Orthorhombic V3W2Mo3 from first principles

The starting structure is a calculated one from the Alexandria database (agm005573308).

How was it computed?
The geometry is from r2SCAN (our DFT code, 500 eV cutoff) under symmetry constraints. Single-point runs followed with the hybrid HSE06 (our DFT code). Values from PBEsol (our DFT code) and the machine-learned potential PET-OMAD-S follow a separate relaxation.

Computing times, on virtual CPUs of a shared AMD EPYC server
Method | k-points | One run
r2SCAN (our DFT code) | 11×11×11 | 81 s on 2 CPUs
r2SCAN (VASP) | 11×11×11 | not given
PBEsol (our DFT code) | 11×11×11 | 91 s on 1 CPU
r2SCAN+SOC (our DFT code) | 11×11×11 | 62 s on 6 CPUs
HSE06 (our DFT code) | 10×10×10 | 40 s on 16 CPUs
PET-OMAD-S | n/a | under 1 s on 1 CPU
One run is the wall time to compute the 8-atom cell from scratch, at fixed geometry with those k-points, plus any analysis of its bands, orbitals and charges, which differs between methods.

HSE06 tends to make a metal's bands too wide and its moments too large, so a GGA is often nearer to measurement. The density of states is a broadened average over interpolated bands, and can be 20% or more from the value at the Fermi level itself.

Where are the atoms?
data_V3W2Mo3
_symmetry_space_group_name_H-M 'Immm'
_symmetry_Int_Tables_number 71
_cell_length_a 3.093
_cell_length_b 4.385
_cell_length_c 17.387
_cell_angle_alpha 90
_cell_angle_beta 90
_cell_angle_gamma 90
loop_
_atom_site_label
_atom_site_fract_x
_atom_site_fract_y
_atom_site_fract_z
V1 0 0 0
V2 0 0.5 0.1223
Mo1 0 0 0.5
Mo2 0.5 0 0.1232
W1 0 0 0.2494

What is known of its stability?
At 0 K, PBEsol finds no imaginary vibration at the zone centre.

What does the calculation predict?
Property | r2SCAN | HSE06 | PBEsol | PET-OMAD-S
Formation energy (eV/atom) | −0.118 | n/a | −0.114 | −0.103
Volume per atom (Å³) | 14.74 | n/a | 14.47 | 14.51
Bulk modulus (GPa) | n/a | n/a | 262 | 236
Density of states at E_F (states/eV per atom) | 0.53 | 0.46 | 0.54 | n/a
Shear modulus (GPa) | n/a | n/a | 104 | 77
Debye temperature from elasticity (K) | n/a | n/a | 409 | 355
Highest phonon at Γ (cm⁻¹) | n/a | n/a | 293 | 292

It has no band gap in r2SCAN, and the states at the Fermi level are mainly V d and Mo d. It has none in HSE06 either.